Relaxed structures: MgV2O4

In MgV2O4, every V atom was replaced by Mn or Ga. Each began in the structure of MgV2O4, and the atoms and the lattice relaxed within its symmetry.

MgV2O4 (R3m), spin-polarized, not the ground state, relaxed in PBEsol (VASP) (doubtful):
{"group": "R3m", "cell": {"a": 5.82, "c": 14.719}, "sites": [["Mg", "3a", 0, 0, 0.6256], ["Mg", "3a", 0, 0, 0.9997], ["O", "3a", 0, 0, 0.2504], ["O", "3a", 0, 0, 0.7598], ["O", "9b", 0.0093, 0.5047, 0.7545], ["O", "9b", 0.1783, 0.3566, 0.579], ["V", "3a", 0, 0, 0.3784], ["V", "9b", 0.0046, 0.5023, 0.5026]]}

MgMn2O4 (R3m), spin-polarized, not the ground state, unstable to distortion according to a learned potential, relaxed in r2SCAN (VASP):
{"group": "R3m", "cell": {"a": 5.964, "c": 14.52}, "sites": [["Mg", "3a", 0, 0, 0.3806], ["Mg", "3a", 0, 0, 0.999], ["Mn", "3a", 0, 0, 0.6174], ["Mn", "9b", 0.1676, 0.3353, 0.8315], ["O", "3a", 0, 0, 0.2447], ["O", "3a", 0, 0, 0.7533], ["O", "9b", 0.0308, 0.5154, 0.7586], ["O", "9b", 0.1836, 0.3671, 0.5708]]}

MgMn2O4 (R3m), spin-polarized, not the ground state, unstable to distortion according to a learned potential, relaxed in PBEsol (VASP):
{"group": "R3m", "cell": {"a": 5.766, "c": 14.629}, "sites": [["Mg", "3a", 0, 0, 0.375], ["Mg", "3a", 0, 0, 0.9992], ["Mn", "3a", 0, 0, 0.623], ["Mn", "9b", 0.1671, 0.3341, 0.8314], ["O", "3a", 0, 0, 0.2374], ["O", "3a", 0, 0, 0.7589], ["O", "9b", 0.0273, 0.5136, 0.7576], ["O", "9b", 0.1807, 0.3613, 0.5725]]}

MgGa2O4 (R3m), relaxed in r2SCAN (VASP):
{"group": "R3m", "cell": {"a": 5.89, "c": 14.373}, "sites": [["Ga", "3a", 0, 0, 0.6185], ["Ga", "9b", 0.1707, 0.3413, 0.8305], ["Mg", "3a", 0, 0, 0.0002], ["Mg", "3a", 0, 0, 0.377], ["O", "3a", 0, 0, 0.2405], ["O", "3a", 0, 0, 0.7534], ["O", "9b", 0.0241, 0.5121, 0.7557], ["O", "9b", 0.1757, 0.3514, 0.5765]]}
